Ni3Cu2Co2 (C2/m)

This crystal was built from Ru3Rh2Co2 (C2/m; itself made from Co by substitution) by replacing Rh by Cu, then replacing Ru by Ni.

How was it computed?
PBEsol: plane-wave DFT (VASP), gave the structure
MACE-MPA-0: machine-learned potential, relaxed for itself
r2SCAN: meta-GGA DFT (Quantum ESPRESSO), at the PBEsol geometry
MS1: meta-GGA DFT (VASP), at the PBEsol geometry

Computing times, on virtual CPUs of a shared Intel Xeon server
Method | k-points | One run
PBEsol (VASP) | 13×13×6 | not given
r2SCAN (Quantum ESPRESSO) | 13×13×6 | 44 min on 16 CPUs
MS1 (VASP) | 13×13×6 | not given
MACE-MPA-0 | n/a | under 1 s on 1 CPU
PBEsol+DMFT (w2dynamics) | 14×14×6 | not given
One run is the wall time to compute the 7-atom cell from scratch, at fixed geometry with those k-points, plus any analysis of its bands, orbitals and charges, which differs between methods. DMFT's k-points and times are for primitive cells, which can have fewer atoms, and one run covers its bands and all the iterations of its loop.

MS1 is a meta-GGA “made simple”, with one fitted parameter. The density of states is a broadened average over interpolated bands, and can be 20% or more from the value at the Fermi level itself. The spins were started parallel, and another order may lie lower.

Where are the atoms?
The crystal is monoclinic (C2/m). Its primitive cell in extended XYZ format, in Å:
7
Lattice="0 -2.4554 0 -5.3939 1.2277 0.0071 2.2804 0 -5.6219" pbc="T T T"
Co -2.559 -1.228 -3.177
Co -0.554 0 -2.438
Ni -4.002 0 -1.624
Ni 0 0 0
Ni 0.889 -1.228 -3.991
Cu -1.978 -1.228 -0.796
Cu -1.136 0 -4.819

What does the calculation predict?
Formation energy (eV/atom): PBEsol gives 0.051, MACE-MPA-0 gives 0.046
Spin moment per atom (μB): PBEsol gives 0.67, r2SCAN gives 0.78, MS1 gives 0.81
Volume per atom (Å³): PBEsol gives 10.63, MACE-MPA-0 gives 11.19
Bulk modulus (GPa): MACE-MPA-0 gives 185
Density of states at E_F (states/eV per atom): PBEsol gives 1.05, r2SCAN gives 0.78, MS1 gives 0.59

It has no band gap in PBEsol, and the states at the Fermi level are mainly Ni d and Co d. Dynamical mean-field theory (PBEsol+DMFT in w2dynamics; U = 7.3 eV and J = 0.88 eV on Co d; U = 8.5 eV and J = 0.93 eV on Ni d) describes the paramagnet at 600 K. Such results depend on U and J. The paramagnet is a metal whose quasiparticles are damped, so its mass enhancement is rough. It has a mass enhancement of 2.5 and unscreened d moments of up to 1.0 μB.

What is known of its stability?
At 0 K, MACE-MPA-0 finds no imaginary vibration in a supercell of 28 atoms. In PBEsol it is unstable against its elements.